Relaxed structures: CrNb2CN2

Films of CrNb2CN2 with (010) faces were cut to different thicknesses. Each has the bulk's composition, and bare surfaces. Indices refer to the conventional cell of the ordered crystal (Imm2). The in-plane lattice was held at the bulk's, and all atoms relaxed.

The (010) surface of CrNb2CN2 (Imm2), 4.3 Å film, spin-polarized, relaxed in r2SCAN (VASP):
12
Lattice="9.2492 0 0 0 3.0873 0 0 0 15.1576" pbc="T T F"
N 7.698 1.544 6.246
C 1.573 1.544 6.502
Cr 3.026 0 6.64
Nb 6.245 0 6.563
Nb 9.203 0 6.569
N 4.627 1.544 6.573
Cr 7.651 1.544 8.517
N 0.002 0 8.585
Nb 1.621 1.544 8.594
Nb 4.578 1.544 8.589
C 6.198 0 8.656
N 3.073 0 8.911

The (010) surface of CrNb2CN2 (Imm2), 4.3 Å film, spin-polarized, relaxed in PBEsol (Quantum ESPRESSO):
12
Lattice="9.123 0 0 0 3.0557 0 0 0 15.1576" pbc="T T F"
N 7.604 1.528 6.286
Nb 6.119 0 6.549
C 1.625 1.528 6.463
Nb 0.034 0 6.569
N 4.537 1.528 6.586
Cr 2.888 0 6.785
Cr 7.449 1.528 8.372
N 9.098 0 8.571
Nb 1.558 1.528 8.608
Nb 4.596 1.528 8.588
C 6.187 0 8.695
N 3.043 0 8.871

The (010) surface of CrNb2CN2 (Imm2), 6.5 Å film, spin-polarized, relaxed in r2SCAN (VASP):
18
Lattice="9.2492 0 0 0 3.0873 0 0 0 17.3152" pbc="T T F"
C 1.582 1.544 6.341
N 4.674 1.544 6.414
N 7.689 1.544 6.442
Cr 2.996 0 6.478
Nb 0.065 0 6.636
Nb 6.129 0 6.633
N 3.084 0 8.658
C 6.232 0 8.658
N 9.188 0 8.658
Nb 1.628 1.544 8.658
Nb 4.559 1.544 8.658
Cr 7.658 1.544 8.658
Nb 0.065 0 10.68
Nb 6.129 0 10.682
Cr 2.996 0 10.837
N 4.674 1.544 10.901
N 7.689 1.544 10.873
C 1.582 1.544 10.975

The (010) surface of CrNb2CN2 (Imm2), 6.5 Å film, spin-polarized, relaxed in PBEsol (Quantum ESPRESSO):
18
Lattice="9.123 0 0 0 3.0557 0 0 0 17.3152" pbc="T T F"
C 1.61 1.528 6.369
N 4.596 1.528 6.443
N 7.597 1.528 6.44
Nb 0.048 0 6.646
Cr 2.921 0 6.604
Nb 6.068 0 6.634
N 3.049 0 8.658
C 6.156 0 8.658
N 9.057 0 8.658
Nb 1.596 1.528 8.658
Nb 4.512 1.528 8.658
Cr 7.494 1.528 8.658
Nb 0.048 0 10.669
Cr 2.921 0 10.711
Nb 6.068 0 10.681
C 1.61 1.528 10.946
N 4.596 1.528 10.872
N 7.597 1.528 10.875

The (010) surface of CrNb2CN2 (Imm2), 8.6 Å film, spin-polarized, relaxed in r2SCAN (VASP):
24
Lattice="9.2492 0 0 0 3.0873 0 0 0 19.4729" pbc="T T F"
N 7.676 1.544 6.311
Cr 2.992 0 6.447
C 1.559 1.544 6.374
N 4.64 1.544 6.482
Nb 0.04 0 6.561
Nb 6.115 0 6.576
N 9.187 0 8.526
C 6.27 0 8.556
Cr 7.683 1.544 8.626
Nb 1.59 1.544 8.723
Nb 4.639 1.544 8.714
N 3.104 0 8.781
Nb 6.215 0 10.75
N 7.729 1.544 10.692
Nb 0.014 0 10.758
Cr 3.058 0 10.847
C 1.646 1.544 10.917
N 4.562 1.544 10.947
Nb 1.491 1.544 12.896
Nb 4.665 1.544 12.912
N 0.015 0 12.991
Cr 7.617 1.544 13.026
C 6.184 0 13.099
N 3.051 0 13.162

The (010) surface of CrNb2CN2 (Imm2), 8.6 Å film, spin-polarized, relaxed in PBEsol (Quantum ESPRESSO):
24
Lattice="9.123 0 0 0 3.0557 0 0 0 19.4729" pbc="T T F"
N 7.591 1.528 6.35
C 1.635 1.528 6.366
N 4.56 1.528 6.52
Nb 0.053 0 6.596
Nb 6.067 0 6.591
Cr 2.866 0 6.673
Cr 7.459 1.528 8.425
N 9.059 0 8.605
Nb 1.582 1.528 8.645
N 3.084 0 8.666
C 6.2 0 8.651
Nb 4.581 1.528 8.669
Nb 0.02 0 10.804
Nb 6.144 0 10.828
C 1.639 1.528 10.822
N 7.645 1.528 10.807
N 4.498 1.528 10.868
Cr 2.897 0 11.048
Cr 7.428 1.528 12.8
Nb 1.505 1.528 12.882
Nb 4.615 1.528 12.877
N 9.121 0 12.952
N 3.029 0 13.123
C 6.197 0 13.107
